Monoclinic Mg3CdZnSeTe4 from first principles

Mg3CdZnSeTe4 was derived from Cd4HgSeTe4 (Imm2; itself made from CdTe by substitution) by replacing 75% of the Cd by Mg in an ordered pattern, then replacing Hg by Zn.

PBEsol: plane-wave DFT (our DFT code), gave the structure
G0W0@r2SCAN: many-body GW (VASP), at the PBEsol geometry
MACE-MPA-0: machine-learned potential, relaxed for itself

Computing times, on virtual CPUs of a shared AMD EPYC server
Method | k-points | One run
PBEsol (our DFT code) | 5×4×5 | 2.4 min on 1 CPU
r2SCAN (our DFT code) | 5×4×5 | 81 s on 1 CPU
HSE06 (VASP) | 3×2×3 | not given
DD-RSH-CAM (our DFT code) | 3×2×3 | 97 s on 2 CPUs
G0W0@r2SCAN (VASP) | 3×2×3 | not given
evGW0@r2SCAN (VASP) | 2×2×2 | not given
MACE-MPA-0 | n/a | under 1 s on 1 CPU
One run is the wall time to compute the 10-atom cell from scratch, at fixed geometry with those k-points, plus any analysis of its bands, orbitals and charges, which differs between methods. One run of DD-RSH-CAM (our DFT code) leaves out the run for its permittivity.

The G0W0@r2SCAN gap is rough, as its basis and k-mesh aren't fully converged. Spin-orbit coupling is left out of the properties listed below, though the crystal holds Te.

The crystal is monoclinic (Cm). Its primitive cell in POSCAR format:
Mg3CdZnSeTe4
1.0
-4.4243 0 0
0 -0.0025 -6.2315
2.2122 -11.2169 -3.1201
Se Cd Mg Te Zn
1 1 3 4 1
Direct
0.0002 0.2746 0.0004
0.3016 0.7049 0.6031
0.9112 0.1006 0.8224
0.0892 0.9219 0.1784
0.698 0.3075 0.3961
0.8037 0.4304 0.6073
0.408 0.834 0.816
0.5925 0.6487 0.1849
0.1956 0.0462 0.3912
0.5001 0.4811 0.0001

Method | Band gap (eV) | Formation energy (eV/atom) | Volume per atom (Å³) | Bulk modulus (GPa)
PBEsol | 1.23 | −0.688 | 30.92 | 41
G0W0@r2SCAN | 2.63 | n/a | n/a | n/a
MACE-MPA-0 | n/a | −0.770 | 32.53 | 38

In PBEsol the gap is nearly direct; the valence edge is mainly Te p. The self-consistent evGW0@r2SCAN in the program VASP gives a band gap of 2.77 eV.

At 0 K, PBEsol finds no imaginary vibration at the zone centre.